Computed properties of CaPbHfTiO6 (Pm)

CaPbHfTiO6 was derived from CaPbZr2O6 (Pmm2; itself made from PbTiO3 by substitution) by replacing Zr by Ti, then replacing 50% of the Ti by Hf in an ordered pattern.

Method
Structure relaxed by PBEsol in the program GPAW. Also run on that structure: the hybrid HSE06 (VASP) and revPBE+U (VASP; U = 4.2 eV on Ti d).

Computing times, on virtual CPUs of a shared server
Method | k-points | One run
PBEsol (GPAW) | 7×4×6 | 4.1 min on 4 CPUs
revPBE+U (VASP) | 7×4×6 | not given
r2SCAN (VASP) | 7×4×6 | not given
HSE06 (VASP) | 4×2×3 | not given
One run is the wall time to compute the 10-atom cell from scratch, at fixed geometry with those k-points, plus any analysis of its bands, orbitals and charges, which differs between methods.

A machine-learned potential finds that this structure, once disturbed, distorts and gains at least 26 meV per atom. The HSE06 k-mesh misses a band edge, which was reached by a step of 0.13 eV along the PBEsol bands. Spin-orbit coupling is left out of the properties listed below, though the crystal holds Pb.

Properties
Property | Method and value
Band gap (eV) | PBEsol gives 2.74, HSE06 gives 4.30, revPBE+U gives 3.29
Formation energy (eV/atom) | PBEsol gives −2.841
Volume per atom (Å³) | PBEsol gives 13.14

In PBEsol the gap is indirect; the valence edge is mainly O p; the conduction edge is mainly Ti d. Local-orbital BLYP in the program SIESTA has no result, as it relaxes the crystal to another structure.

Stability
At 0 K, the machine-learned potential MACE-MPA-0 finds it unstable, with imaginary vibration in a supercell of 40 atoms (down to 122i cm⁻¹).

Structure
data_CaPbHfTiO6
_symmetry_space_group_name_H-M 'Pm'
_symmetry_Int_Tables_number 6
_cell_length_a 4.196
_cell_length_b 3.964
_cell_length_c 7.9
_cell_angle_alpha 90
_cell_angle_beta 90
_cell_angle_gamma 90
loop_
_atom_site_label
_atom_site_fract_x
_atom_site_fract_y
_atom_site_fract_z
O1 0.4904 0.5 0.0114
O2 0.4735 0 0.756
O3 0.0276 0.5 0.7795
O4 0.4835 0.5 0.4899
O5 0.4933 0 0.2478
O6 0.0016 0.5 0.2369
Ca1 0.1422 0 0.0019
Hf1 0.5597 0.5 0.7515
Ti1 0.578 0.5 0.2425
Pb1 0.1305 0 0.4826